Relaxed structures: LaAuS2

In LaAuS2, every S atom was replaced by O, Se or Te. Each began in the structure of LaAuS2, and the atoms and the lattice relaxed within its symmetry.

LaAuS2 (C2/m), relaxed in LDA (VASP):
{"group": "C2/m", "cell": {"a": 7.348, "b": 4.553, "c": 6.598, "beta": 110.41}, "sites": [["Au", "2c", 0, 0, 0.5], ["La", "2a", 0, 0, 0], ["S", "4i", 0.2164, 0.5, 0.2142]]}

LaAuO2 (R-3m), relaxed in PBEsol (our DFT code):
{"group": "R-3m", "cell": {"a": 3.852, "c": 17.665}, "sites": [["Au", "3b", 0, 0, 0.5], ["La", "3a", 0, 0, 0], ["O", "6c", 0, 0, 0.3875]]}

LaAuO2 (R-3m), relaxed in LDA (VASP):
{"group": "R-3m", "cell": {"a": 3.818, "c": 17.539}, "sites": [["Au", "3b", 0, 0, 0.5], ["La", "3a", 0, 0, 0], ["O", "6c", 0, 0, 0.3874]]}

LaAuSe2 (C2/m), relaxed in r2SCAN (our DFT code):
{"group": "C2/m", "cell": {"a": 7.7, "b": 4.844, "c": 6.964, "beta": 109.5}, "sites": [["Au", "2c", 0, 0, 0.5], ["La", "2a", 0, 0, 0], ["Se", "4i", 0.2136, 0.5, 0.2171]]}

LaAuSe2 (C2/m), relaxed in PBEsol (our DFT code):
{"group": "C2/m", "cell": {"a": 7.512, "b": 4.845, "c": 6.646, "beta": 107.96}, "sites": [["Au", "2c", 0, 0, 0.5], ["La", "2a", 0, 0, 0], ["Se", "4i", 0.203, 0.5, 0.2235]]}

LaAuSe2 (C2/m), relaxed in LDA (VASP):
{"group": "C2/m", "cell": {"a": 7.423, "b": 4.779, "c": 6.488, "beta": 106.65}, "sites": [["Au", "2c", 0, 0, 0.5], ["La", "2a", 0, 0, 0], ["Se", "4i", 0.199, 0.5, 0.2307]]}

LaAuTe2 (C2/m), relaxed in r2SCAN (our DFT code):
{"group": "C2/m", "cell": {"a": 7.915, "b": 5.304, "c": 6.921, "beta": 105.75}, "sites": [["Au", "2c", 0, 0, 0.5], ["La", "2a", 0, 0, 0], ["Te", "4i", 0.194, 0.5, 0.2369]]}

LaAuTe2 (C2/m), relaxed in PBEsol (our DFT code):
{"group": "C2/m", "cell": {"a": 7.52, "b": 5.337, "c": 6.572, "beta": 103.42}, "sites": [["Au", "2c", 0, 0, 0.5], ["La", "2a", 0, 0, 0], ["Te", "4i", 0.1751, 0.5, 0.2474]]}

LaAuTe2 (C2/m), relaxed in LDA (VASP):
{"group": "C2/m", "cell": {"a": 7.416, "b": 5.279, "c": 6.476, "beta": 102.49}, "sites": [["Au", "2c", 0, 0, 0.5], ["La", "2a", 0, 0, 0], ["Te", "4i", 0.1716, 0.5, 0.2522]]}

LaAuSe2 (C2/m), held on the lattice of LaAuS2, relaxed in r2SCAN (our DFT code):
{"group": "C2/m", "cell": {"a": 7.546, "b": 4.602, "c": 7.15, "beta": 113.13}, "sites": [["Au", "2c", 0, 0, 0.5], ["La", "2a", 0, 0, 0], ["Se", "4i", 0.2131, 0.5, 0.2105]]}

LaAuSe2 (C2/m), held on the lattice of LaAuS2, relaxed in PBEsol (our DFT code):
{"group": "C2/m", "cell": {"a": 7.431, "b": 4.597, "c": 6.855, "beta": 112.09}, "sites": [["Au", "2c", 0, 0, 0.5], ["La", "2a", 0, 0, 0], ["Se", "4i", 0.2029, 0.5, 0.2164]]}

LaAuSe2 (C2/m), held on the lattice of LaAuS2, relaxed in LDA (VASP):
{"group": "C2/m", "cell": {"a": 7.347, "b": 4.553, "c": 6.597, "beta": 110.4}, "sites": [["Au", "2c", 0, 0, 0.5], ["La", "2a", 0, 0, 0], ["Se", "4i", 0.1959, 0.5, 0.2274]]}
